Relaxed structures: CoGe

Biaxial strain was applied to CoGe in the (001) plane. Positive strain is tensile. The atoms and the rest of the lattice relaxed, so that the only stress is the imposed one.

CoGe (C2/m), -1.2% biaxial strain in the (001) plane, relaxed in PBEsol (VASP):
{"group": "C2/m", "cell": {"a": 11.391, "b": 3.668, "c": 4.903, "beta": 99.64}, "sites": [["Co", "2a", 0, 0, 0], ["Co", "2c", 0, 0, 0.5], ["Co", "4i", 0.199, 0, 0.3275], ["Ge", "4i", 0.0701, 0.5, 0.2813], ["Ge", "4i", 0.1833, 0, 0.82]]}

CoGe (C2/m), +1.2% biaxial strain in the (001) plane, relaxed in PBEsol (VASP):
{"group": "C2/m", "cell": {"a": 11.668, "b": 3.757, "c": 4.829, "beta": 99.82}, "sites": [["Co", "2a", 0, 0, 0], ["Co", "2c", 0, 0, 0.5], ["Co", "4i", 0.1959, 0, 0.3268], ["Ge", "4i", 0.0703, 0.5, 0.2826], ["Ge", "4i", 0.1831, 0, 0.819]]}

CoGe (C2/m), +2.4% biaxial strain in the (001) plane, relaxed in PBEsol (VASP):
{"group": "C2/m", "cell": {"a": 11.806, "b": 3.801, "c": 4.799, "beta": 100.05}, "sites": [["Co", "2a", 0, 0, 0], ["Co", "2c", 0, 0, 0.5], ["Co", "4i", 0.1945, 0, 0.3271], ["Ge", "4i", 0.0704, 0.5, 0.2837], ["Ge", "4i", 0.183, 0, 0.8193]]}

CoGe (C2/m), +2.4% biaxial strain in the (001) plane, relaxed in r2SCAN (VASP):
{"group": "C2/m", "cell": {"a": 11.908, "b": 3.798, "c": 4.81, "beta": 99.79}, "sites": [["Co", "2a", 0, 0, 0], ["Co", "2c", 0, 0, 0.5], ["Co", "4i", 0.1929, 0, 0.3258], ["Ge", "4i", 0.0695, 0.5, 0.2822], ["Ge", "4i", 0.1831, 0, 0.8181]]}

CoGe (C2/m), +2.4% biaxial strain in the (001) plane, other dimensions held, relaxed in PBEsol (VASP):
{"group": "C2/m", "cell": {"a": 11.806, "b": 3.801, "c": 4.867, "beta": 99.9}, "sites": [["Co", "2a", 0, 0, 0], ["Co", "2c", 0, 0, 0.5], ["Co", "4i", 0.1943, 0, 0.3263], ["Ge", "4i", 0.0696, 0.5, 0.2824], ["Ge", "4i", 0.183, 0, 0.818]]}
